Relaxed structures: Sc4AsSb2Bi

Hydrostatic pressure was applied to Sc4AsSb2Bi. The atoms and the lattice relaxed at each pressure.

Sc4AsSb2Bi (P2/m), at 0.5 GPa, relaxed in r2SCAN (VASP):
{"group": "P2/m", "cell": {"a": 7.107, "b": 4.096, "c": 7.136, "beta": 109.34}, "sites": [["As", "1f", 0, 0.5, 0.5], ["Bi", "1a", 0, 0, 0], ["Sb", "1e", 0.5, 0.5, 0], ["Sb", "1g", 0.5, 0, 0.5], ["Sc", "2m", 0.238, 0, 0.7344], ["Sc", "2n", 0.2462, 0.5, 0.2619]]}

Sc4AsSb2Bi (P2/m), at 0.5 GPa, relaxed in PBEsol (VASP):
{"group": "P2/m", "cell": {"a": 7.01, "b": 4.041, "c": 7.053, "beta": 109.26}, "sites": [["As", "1f", 0, 0.5, 0.5], ["Bi", "1a", 0, 0, 0], ["Sb", "1e", 0.5, 0.5, 0], ["Sb", "1g", 0.5, 0, 0.5], ["Sc", "2m", 0.2373, 0, 0.7331], ["Sc", "2n", 0.2463, 0.5, 0.2627]]}

Sc4AsSb2Bi (P2/m), at 1 GPa, relaxed in r2SCAN (VASP):
{"group": "P2/m", "cell": {"a": 7.091, "b": 4.087, "c": 7.12, "beta": 109.34}, "sites": [["As", "1f", 0, 0.5, 0.5], ["Bi", "1a", 0, 0, 0], ["Sb", "1e", 0.5, 0.5, 0], ["Sb", "1g", 0.5, 0, 0.5], ["Sc", "2m", 0.238, 0, 0.7343], ["Sc", "2n", 0.2462, 0.5, 0.2618]]}

Sc4AsSb2Bi (P2/m), at 1 GPa, relaxed in PBEsol (VASP):
{"group": "P2/m", "cell": {"a": 6.995, "b": 4.032, "c": 7.038, "beta": 109.26}, "sites": [["As", "1f", 0, 0.5, 0.5], ["Bi", "1a", 0, 0, 0], ["Sb", "1e", 0.5, 0.5, 0], ["Sb", "1g", 0.5, 0, 0.5], ["Sc", "2m", 0.2373, 0, 0.7331], ["Sc", "2n", 0.2463, 0.5, 0.2627]]}

Sc4AsSb2Bi (P2/m), at 1.5 GPa, relaxed in r2SCAN (VASP):
{"group": "P2/m", "cell": {"a": 7.076, "b": 4.078, "c": 7.105, "beta": 109.34}, "sites": [["As", "1f", 0, 0.5, 0.5], ["Bi", "1a", 0, 0, 0], ["Sb", "1e", 0.5, 0.5, 0], ["Sb", "1g", 0.5, 0, 0.5], ["Sc", "2m", 0.238, 0, 0.7343], ["Sc", "2n", 0.2462, 0.5, 0.2618]]}

Sc4AsSb2Bi (P2/m), at 1.5 GPa, relaxed in PBEsol (VASP):
{"group": "P2/m", "cell": {"a": 6.98, "b": 4.023, "c": 7.024, "beta": 109.26}, "sites": [["As", "1f", 0, 0.5, 0.5], ["Bi", "1a", 0, 0, 0], ["Sb", "1e", 0.5, 0.5, 0], ["Sb", "1g", 0.5, 0, 0.5], ["Sc", "2m", 0.2373, 0, 0.7331], ["Sc", "2n", 0.2463, 0.5, 0.2626]]}
